Relaxed structures: CaTl2I4

Hydrostatic pressure was applied to CaTl2I4. The atoms and the lattice relaxed at each pressure.

CaTl2I4 (C2/m), at 1 GPa, relaxed in PBEsol (our DFT code):
{"group": "C2/m", "cell": {"a": 14.267, "b": 4.474, "c": 9.496, "beta": 121.58}, "sites": [["Ca", "2a", 0, 0, 0], ["I", "4i", 0.0738, 0, 0.3641], ["I", "4i", 0.1673, 0.5, 0.0732], ["Tl", "4i", 0.1261, 0.5, 0.6832]]}

CaTl2I4 (C2/m), at 1 GPa, relaxed in r2SCAN (our DFT code):
{"group": "C2/m", "cell": {"a": 14.589, "b": 4.552, "c": 9.681, "beta": 121.33}, "sites": [["Ca", "2a", 0, 0, 0], ["I", "4i", 0.0713, 0, 0.3606], ["I", "4i", 0.1649, 0.5, 0.0717], ["Tl", "4i", 0.1294, 0.5, 0.682]]}

CaTl2I4 (C2/m), at 1 GPa, relaxed in OFR2 (VASP):
{"group": "C2/m", "cell": {"a": 14.172, "b": 4.5, "c": 9.514, "beta": 121.23}, "sites": [["Ca", "2a", 0, 0, 0], ["I", "4i", 0.0756, 0, 0.3638], ["I", "4i", 0.1668, 0.5, 0.0717], ["Tl", "4i", 0.1287, 0.5, 0.6802]]}

CaTl2I4 (C2/m), at 1 GPa, relaxed in LDA (SIESTA):
{"group": "C2/m", "cell": {"a": 13.599, "b": 4.499, "c": 9.344, "beta": 120.76}, "sites": [["Ca", "2a", 0, 0, 0], ["I", "4i", 0.0824, 0, 0.3676], ["I", "4i", 0.169, 0.5, 0.0702], ["Tl", "4i", 0.1289, 0.5, 0.6767]]}

CaTl2I4 (C2/m), at 2 GPa, relaxed in PBEsol (our DFT code):
{"group": "C2/m", "cell": {"a": 13.394, "b": 4.54, "c": 9.319, "beta": 120.63}, "sites": [["Ca", "2a", 0, 0, 0], ["I", "4i", 0.0848, 0, 0.369], ["I", "4i", 0.1702, 0.5, 0.0712], ["Tl", "4i", 0.1315, 0.5, 0.674]]}

CaTl2I4 (C2/m), at 2 GPa, relaxed in r2SCAN (our DFT code):
{"group": "C2/m", "cell": {"a": 13.968, "b": 4.559, "c": 9.538, "beta": 121.02}, "sites": [["Ca", "2a", 0, 0, 0], ["I", "4i", 0.0806, 0, 0.3654], ["I", "4i", 0.1674, 0.5, 0.0701], ["Tl", "4i", 0.1319, 0.5, 0.6753]]}

CaTl2I4 (C2/m), at 2 GPa, relaxed in OFR2 (VASP):
{"group": "C2/m", "cell": {"a": 13.533, "b": 4.531, "c": 9.369, "beta": 120.72}, "sites": [["Ca", "2a", 0, 0, 0], ["I", "4i", 0.0841, 0, 0.3677], ["I", "4i", 0.1692, 0.5, 0.0707], ["Tl", "4i", 0.1321, 0.5, 0.6736]]}

CaTl2I4 (C2/m), at 2 GPa, relaxed in LDA (SIESTA):
{"group": "C2/m", "cell": {"a": 13.028, "b": 4.548, "c": 9.2, "beta": 120.14}, "sites": [["Ca", "2a", 0, 0, 0], ["I", "4i", 0.089, 0, 0.3707], ["I", "4i", 0.1711, 0.5, 0.0707], ["Tl", "4i", 0.1328, 0.5, 0.671]]}

CaTl2I4 (C2/m), at 3 GPa, relaxed in PBEsol (our DFT code):
{"group": "C2/m", "cell": {"a": 12.838, "b": 4.593, "c": 9.182, "beta": 120.03}, "sites": [["Ca", "2a", 0, 0, 0], ["I", "4i", 0.09, 0, 0.3716], ["I", "4i", 0.1726, 0.5, 0.0728], ["Tl", "4i", 0.1352, 0.5, 0.6695]]}

CaTl2I4 (C2/m), at 3 GPa, relaxed in r2SCAN (our DFT code):
{"group": "C2/m", "cell": {"a": 13.512, "b": 4.572, "c": 9.419, "beta": 120.69}, "sites": [["Ca", "2a", 0, 0, 0], ["I", "4i", 0.0859, 0, 0.3679], ["I", "4i", 0.1692, 0.5, 0.0702], ["Tl", "4i", 0.1341, 0.5, 0.6712]]}

CaTl2I4 (C2/m), at 3 GPa, relaxed in OFR2 (VASP):
{"group": "C2/m", "cell": {"a": 13.093, "b": 4.558, "c": 9.249, "beta": 120.34}, "sites": [["Ca", "2a", 0, 0, 0], ["I", "4i", 0.0886, 0, 0.37], ["I", "4i", 0.1711, 0.5, 0.0717], ["Tl", "4i", 0.1342, 0.5, 0.6703]]}

CaTl2I4 (C2/m), at 3 GPa, relaxed in LDA (SIESTA):
{"group": "C2/m", "cell": {"a": 12.695, "b": 4.57, "c": 9.086, "beta": 119.89}, "sites": [["Ca", "2a", 0, 0, 0], ["I", "4i", 0.0921, 0, 0.3729], ["I", "4i", 0.1728, 0.5, 0.0728], ["Tl", "4i", 0.1333, 0.5, 0.6697]]}
